Relaxed structures: LiNiO6I

Films of LiNiO6I with (11-20) faces were cut to different thicknesses. Each has the bulk's composition, and bare surfaces. Indices refer to the conventional cell of the ordered crystal (P312). The in-plane lattice was held at the bulk's, and all atoms relaxed.

The (11-20) surface of LiNiO6I (P312), 5.0 Å film, relaxed in PBE (VASP):
18
Lattice="4.825 0 0 0 8.6062 0 0 0 17.3279" pbc="T T F"
O 3.714 3.157 6.498
O 3.324 8.426 6.484
O 3.686 5.839 6.766
Li 4.222 1.288 7.348
Ni 2.55 7.184 7.35
I 2.849 4.322 7.582
O 1.488 5.649 7.878
O 1.19 8.475 8.051
O 1.599 2.995 8.219
O 3.226 7.298 9.109
O 3.635 4.172 9.277
O 3.337 1.345 9.45
I 1.976 0.019 9.746
Ni 2.275 2.881 9.978
Li 0.603 5.591 9.98
O 1.139 1.536 10.562
O 1.501 4.123 10.844
O 1.111 7.46 10.83

The (11-20) surface of LiNiO6I (P312), 7.5 Å film, relaxed in PBE (VASP):
27
Lattice="4.825 0 0 0 8.6062 0 0 0 19.8123" pbc="T T F"
O 2.837 3.297 5.993
O 3.562 8.435 6.649
O 3.582 5.779 6.696
I 2.53 4.348 7.408
Ni 2.649 7.21 7.42
Li 4.763 1 7.656
O 1.373 5.76 7.868
O 1.44 3.022 8.29
O 1.462 8.455 8.261
O 3.545 4.173 9.011
O 3.533 7.291 9.082
O 3.508 1.459 9.288
I 2.412 0.018 9.906
Ni 2.412 2.9 9.906
Li 0 5.718 9.906
O 1.317 1.459 10.525
O 1.292 7.291 10.731
O 1.28 4.173 10.801
O 3.385 3.022 11.522
O 3.363 8.455 11.551
O 3.452 5.76 11.945
Li 0.062 1 12.157
I 2.295 4.348 12.404
Ni 2.176 7.21 12.392
O 1.242 5.779 13.116
O 1.263 8.435 13.163
O 1.988 3.297 13.819

The (11-20) surface of LiNiO6I (P312), 9.9 Å film, relaxed in PBE (VASP):
36
Lattice="4.825 0 0 0 8.6062 0 0 0 22.2967" pbc="T T F"
O 1.895 3.585 5.774
O 3.343 5.744 6.649
O 3.495 8.359 6.706
I 2.227 4.364 7.346
Ni 2.526 7.203 7.513
Li 4.716 0.925 7.697
O 1.199 5.771 8.016
O 1.348 2.927 8.293
O 1.39 8.43 8.367
O 3.467 4.073 8.791
O 3.439 7.241 9.139
O 3.477 1.391 9.253
Ni 2.429 2.87 9.818
Li 0.089 5.811 9.914
I 2.381 0.01 9.996
O 1.35 1.491 10.589
O 1.399 4.209 10.705
O 1.294 7.357 10.924
O 3.531 3.054 11.373
O 3.426 8.512 11.592
O 3.475 5.794 11.708
I 2.444 4.313 12.301
Li 4.735 1.508 12.383
Ni 2.396 7.173 12.478
O 1.348 5.694 13.044
O 1.386 2.938 13.157
O 1.358 8.376 13.506
O 3.435 4.126 13.93
O 3.477 7.23 14.004
O 3.626 1.468 14.281
Li 0.109 5.229 14.599
Ni 2.299 2.9 14.783
I 2.598 0.06 14.951
O 1.482 1.441 15.648
O 1.33 4.056 15.591
O 2.93 7.888 16.523
